Relaxed structures: SnGeTe2

In SnGeTe2, every Sn atom was replaced by Co or Pb. Each began in the structure of SnGeTe2, and the atoms and the lattice relaxed within its symmetry.

SnGeTe2 (R3m), relaxed in LDA (GPAW):
{"group": "R3m", "cell": {"a": 4.257, "c": 21.097}, "sites": [["Ge", "3a", 0, 0, 0.5187], ["Sn", "3a", 0, 0, 0.0186], ["Te", "3a", 0, 0, 0.2568], ["Te", "3a", 0, 0, 0.7689]]}

PbGeTe2 (R3m), relaxed in LDA (GPAW):
{"group": "R3m", "cell": {"a": 4.294, "c": 21.388}, "sites": [["Ge", "3a", 0, 0, 0.5169], ["Pb", "3a", 0, 0, 0.0172], ["Te", "3a", 0, 0, 0.2556], ["Te", "3a", 0, 0, 0.7733]]}

PbGeTe2 (C2/m), held on the lattice of SnGeTe2, relaxed in LDA (GPAW):
{"group": "C2/m", "cell": {"a": 7.377, "b": 4.26, "c": 7.465, "beta": 109.46}, "sites": [["Ge", "2a", 0, 0, 0], ["Pb", "2d", 0, 0.5, 0.5], ["Te", "4i", 0.2412, 0.5, 0.2233]]}
